Pt3Te2 (Cmcm)

Pt3Te2 was built from Pd3Te2 (Cmcm) by replacing Pd by Pt.

Structure relaxed by r2SCAN in the program VASP. Relaxed separately: PBEsol (VASP), the machine-learned potential PET-OMat-S and BEEF-vdW (VASP).

Computing times, on virtual CPUs of a shared Intel Xeon server
Method | k-points | One run
r2SCAN (VASP) | 8×8×4 | not given
r2SCAN (GPAW) | 8×8×4 | 7.9 min on 8 CPUs
PBEsol (VASP) | 8×8×4 | not given
BEEF-vdW (VASP) | 8×8×4 | not given
rSCAN (VASP) | 8×8×4 | not given
PET-OMat-S | n/a | under 1 s on 1 CPU
One run is the wall time to compute the 10-atom cell from scratch, at fixed geometry with those k-points, plus any analysis of its bands, orbitals and charges, which differs between methods.

A machine-learned potential finds that this structure, once disturbed, distorts and gains at least 29 meV per atom. BEEF-vdW is a GGA with nonlocal correlation for dispersion forces, fitted with surface chemistry in mind. The density of states is a broadened average over interpolated bands, and can be 20% or more from the value at the Fermi level itself.

Property | r2SCAN | PBEsol | PET-OMat-S | BEEF-vdW
Formation energy (eV/atom) | −0.084 | −0.083 | −0.112 | −0.068
Volume per atom (Å³) | 20.32 | 19.83 | 20.62 | 21.12
Density of states at E_F (states/eV per atom) | 0.52 | 0.57 | n/a | 0.60

It has no band gap in r2SCAN, and the states at the Fermi level are mainly Pt d.

At 0 K, PET-OMat-S finds it unstable against strain.

The crystal is orthorhombic (Cmcm). Its primitive cell in extended XYZ format, in Å:
10
Lattice="2.0064 -6.5781 0 2.0064 6.5781 0 0 0 7.6965" pbc="T T T"
Pt 2.006 -0.655 1.924
Pt 2.006 0.655 5.772
Pt 2.006 -1.958 4.416
Pt 2.006 1.958 3.28
Pt 2.006 1.958 0.568
Pt 2.006 -1.958 7.129
Te 0 0 0
Te 0 0 3.848
Te 2.006 -3.271 1.924
Te 2.006 3.271 5.772